Trigonal CsLuF4 from first principles

CsLuF4 was built from RbLuF4 (R-3m; itself made from SrF2 by substitution) by replacing Rb by Cs.

Method
The geometry is from PBEsol (VASP, 520 eV cutoff) under symmetry constraints. Single-point runs followed with the hybrid PBE0@PBE (GPAW). Values from the machine-learned potential PET-MAD-S 1.6 and PBE (GPAW) follow a separate relaxation.

Computing times, on virtual CPUs of a shared server
Method | k-points | One run
PBEsol (VASP) | 7×7×7 | not given
PBE (GPAW) | 7×7×7 | 6.9 min on 2 CPUs
r2SCAN (GPAW) | 7×7×7 | 13 min on 4 CPUs
PBE0@PBE (GPAW) | 4×4×4 | 13 min on 2 CPUs
PET-MAD-S 1.6 | n/a | under 1 s on 1 CPU
One run is the wall time to compute the 6-atom cell from scratch, at fixed geometry with those k-points, plus any analysis of its bands, orbitals and charges, which differs between methods.

PBEsol (VASP): With the Lu_3 pseudopotential, Lu's bonds to O and F come out up to about 1% shorter than in all-electron runs with the same functional, and volumes up to 4% smaller. In PBE, the valence edge lies off the points of symmetry and was only roughly located, which at times puts the hole mass 10% or more off.

Structure
data_CsLuF4
_symmetry_space_group_name_H-M 'R-3m'
_symmetry_Int_Tables_number 166
_cell_length_a 3.92
_cell_length_b 3.92
_cell_length_c 23.065
_cell_angle_alpha 90
_cell_angle_beta 90
_cell_angle_gamma 120
loop_
_atom_site_label
_atom_site_fract_x
_atom_site_fract_y
_atom_site_fract_z
F1 0 0 0.0902
F2 0 0 0.3506
Cs1 0 0 0.5
Lu1 0 0 0

Cs has 6 F at 2.87 Å; Lu has 8 F at 2.08 to 2.30 Å.

Properties
Property | PBEsol | PBE0@PBE | PET-MAD-S 1.6 | PBE
Band gap (eV) | 6.83 | 9.90 | n/a | 6.26
Formation energy (eV/atom) | −3.711 | n/a | −3.915 | −3.557
Volume per atom (Å³) | 17.06 | n/a | 17.69 | 18.47
Bulk modulus (GPa) | 59 | n/a | 59 | n/a
Harmonic-mean electron mass (m_e) | 0.446 | n/a | n/a | 0.463
Harmonic-mean hole mass (m_e) | n/a | n/a | n/a | 3.35

In PBEsol the gap is indirect; the conduction edge is mainly Lu s, Cs s and F s. In GPAW, PBEsol gives a band gap of 6.18 eV and a volume per atom of 17.52 Å³.

Stability
At 0 K, PBEsol finds no imaginary vibration at the zone centre.